Relaxed structures: CsCdBiBr6

In CsCdBiBr6, every Cs atom was replaced by K or Rb. Each began in the structure of CsCdBiBr6, and the atoms and the lattice relaxed within its symmetry.

CsCdBiBr6 (P312), relaxed in PBEsol (VASP):
{"group": "P312", "cell": {"a": 7.265, "c": 7.984}, "sites": [["Bi", "1f", "2/3", "1/3", 0.5], ["Br", "6l", 0.3234, 0.0342, 0.7047], ["Cd", "1b", 0, 0, 0.5], ["Cs", "1c", "1/3", "2/3", 0]]}

CsCdBiBr6 (P312), relaxed in LDA (GPAW):
{"group": "P312", "cell": {"a": 7.178, "c": 7.582}, "sites": [["Bi", "1f", "2/3", "1/3", 0.5], ["Br", "6l", 0.3214, 0.0384, 0.7157], ["Cd", "1b", 0, 0, 0.5], ["Cs", "1c", "1/3", "2/3", 0]]}

CsCdBiBr6 (P312), relaxed in TM (VASP):
{"group": "P312", "cell": {"a": 7.186, "c": 8.236}, "sites": [["Bi", "1f", "2/3", "1/3", 0.5], ["Br", "6l", 0.3237, 0.0234, 0.6986], ["Cd", "1b", 0, 0, 0.5], ["Cs", "1c", "1/3", "2/3", 0]]}

CsCdBiBr6 (P312), relaxed in WC (SIESTA) (doubtful: it relaxed to a cell whose proportions differ from the given one's by over 8%):
{"group": "P312", "cell": {"a": 7.363, "c": 7.143}, "sites": [["Bi", "1f", "2/3", "1/3", 0.5], ["Br", "6l", 0.3213, 0.0656, 0.7401], ["Cd", "1b", 0, 0, 0.5], ["Cs", "1c", "1/3", "2/3", 0]]}

KCdBiBr6 (P312), relaxed in PBEsol (VASP):
{"group": "P312", "cell": {"a": 7.246, "c": 7.077}, "sites": [["Bi", "1f", "2/3", "1/3", 0.5], ["Br", "6l", 0.3233, 0.0316, 0.7304], ["Cd", "1b", 0, 0, 0.5], ["K", "1c", "1/3", "2/3", 0]]}

KCdBiBr6 (P312), relaxed in r2SCAN (VASP):
{"group": "P312", "cell": {"a": 7.3, "c": 7.107}, "sites": [["Bi", "1f", "2/3", "1/3", 0.5], ["Br", "6l", 0.3245, 0.0297, 0.7298], ["Cd", "1b", 0, 0, 0.5], ["K", "1c", "1/3", "2/3", 0]]}

KCdBiBr6 (P312), relaxed in LDA (GPAW):
{"group": "P312", "cell": {"a": 7.152, "c": 6.651}, "sites": [["Bi", "1f", "2/3", "1/3", 0.5], ["Br", "6l", 0.3212, 0.0321, 0.7439], ["Cd", "1b", 0, 0, 0.5], ["K", "1c", "1/3", "2/3", 0]]}

KCdBiBr6 (P312), relaxed in TM (VASP):
{"group": "P312", "cell": {"a": 7.248, "c": 6.935}, "sites": [["Bi", "1f", "2/3", "1/3", 0.5], ["Br", "6l", 0.3237, 0.0301, 0.7364], ["Cd", "1b", 0, 0, 0.5], ["K", "1c", "1/3", "2/3", 0]]}

KCdBiBr6 (P312), relaxed in WC (SIESTA):
{"group": "P312", "cell": {"a": 7.26, "c": 6.726}, "sites": [["Bi", "1f", "2/3", "1/3", 0.5], ["Br", "6l", 0.3206, 0.0396, 0.747], ["Cd", "1b", 0, 0, 0.5], ["K", "1c", "1/3", "2/3", 0]]}

RbCdBiBr6 (P312), relaxed in PBEsol (VASP):
{"group": "P312", "cell": {"a": 7.264, "c": 7.464}, "sites": [["Bi", "1f", "2/3", "1/3", 0.5], ["Br", "6l", 0.3234, 0.0343, 0.7191], ["Cd", "1b", 0, 0, 0.5], ["Rb", "1c", "1/3", "2/3", 0]]}

RbCdBiBr6 (P312), relaxed in r2SCAN (VASP):
{"group": "P312", "cell": {"a": 7.325, "c": 7.511}, "sites": [["Bi", "1f", "2/3", "1/3", 0.5], ["Br", "6l", 0.3246, 0.0335, 0.7182], ["Cd", "1b", 0, 0, 0.5], ["Rb", "1c", "1/3", "2/3", 0]]}

RbCdBiBr6 (P312), relaxed in LDA (GPAW) (doubtful: it relaxed to a cell whose proportions differ from the given one's by over 8%):
{"group": "P312", "cell": {"a": 7.209, "c": 6.898}, "sites": [["Bi", "1f", "2/3", "1/3", 0.5], ["Br", "6l", 0.3214, 0.042, 0.7376], ["Cd", "1b", 0, 0, 0.5], ["Rb", "1c", "1/3", "2/3", 0]]}

RbCdBiBr6 (P312), relaxed in TM (VASP):
{"group": "P312", "cell": {"a": 7.25, "c": 7.436}, "sites": [["Bi", "1f", "2/3", "1/3", 0.5], ["Br", "6l", 0.3239, 0.0317, 0.721], ["Cd", "1b", 0, 0, 0.5], ["Rb", "1c", "1/3", "2/3", 0]]}

RbCdBiBr6 (P312), relaxed in WC (SIESTA) (doubtful: it relaxed to a cell whose proportions differ from the given one's by over 8%):
{"group": "P312", "cell": {"a": 7.312, "c": 6.922}, "sites": [["Bi", "1f", "2/3", "1/3", 0.5], ["Br", "6l", 0.3209, 0.0509, 0.7433], ["Cd", "1b", 0, 0, 0.5], ["Rb", "1c", "1/3", "2/3", 0]]}

RbCdBiBr6 (P312), held on the lattice of CsCdBiBr6, relaxed in HSE06 (VASP):
{"group": "P312", "cell": {"a": 7.368, "c": 8.129}, "sites": [["Bi", "1f", "2/3", "1/3", 0.5], ["Br", "6l", 0.3261, 0.032, 0.7001], ["Cd", "1b", 0, 0, 0.5], ["Rb", "1c", "1/3", "2/3", 0]]}

RbCdBiBr6 (P312), held on the lattice of CsCdBiBr6, relaxed in PBEsol (VASP):
{"group": "P312", "cell": {"a": 7.265, "c": 7.984}, "sites": [["Bi", "1f", "2/3", "1/3", 0.5], ["Br", "6l", 0.3236, 0.0283, 0.7035], ["Cd", "1b", 0, 0, 0.5], ["Rb", "1c", "1/3", "2/3", 0]]}

RbCdBiBr6 (P312), held on the lattice of CsCdBiBr6, relaxed in r2SCAN (VASP):
{"group": "P312", "cell": {"a": 7.316, "c": 8.14}, "sites": [["Bi", "1f", "2/3", "1/3", 0.5], ["Br", "6l", 0.3249, 0.0262, 0.7003], ["Cd", "1b", 0, 0, 0.5], ["Rb", "1c", "1/3", "2/3", 0]]}

RbCdBiBr6 (P312), held on the lattice of CsCdBiBr6, relaxed in LDA (GPAW):
{"group": "P312", "cell": {"a": 7.173, "c": 7.595}, "sites": [["Bi", "1f", "2/3", "1/3", 0.5], ["Br", "6l", 0.3215, 0.0268, 0.712], ["Cd", "1b", 0, 0, 0.5], ["Rb", "1c", "1/3", "2/3", 0]]}

RbCdBiBr6 (P312), held on the lattice of CsCdBiBr6, relaxed in TM (VASP):
{"group": "P312", "cell": {"a": 7.178, "c": 8.261}, "sites": [["Bi", "1f", "2/3", "1/3", 0.5], ["Br", "6l", 0.324, 0.0168, 0.6974], ["Cd", "1b", 0, 0, 0.5], ["Rb", "1c", "1/3", "2/3", 0]]}

RbCdBiBr6 (P312), held on the lattice of CsCdBiBr6, relaxed in WC (SIESTA) (doubtful: it relaxed to a cell whose proportions differ from the given one's by over 8%):
{"group": "P312", "cell": {"a": 7.363, "c": 7.143}, "sites": [["Bi", "1f", "2/3", "1/3", 0.5], ["Br", "6l", 0.3212, 0.0498, 0.7346], ["Cd", "1b", 0, 0, 0.5], ["Rb", "1c", "1/3", "2/3", 0]]}
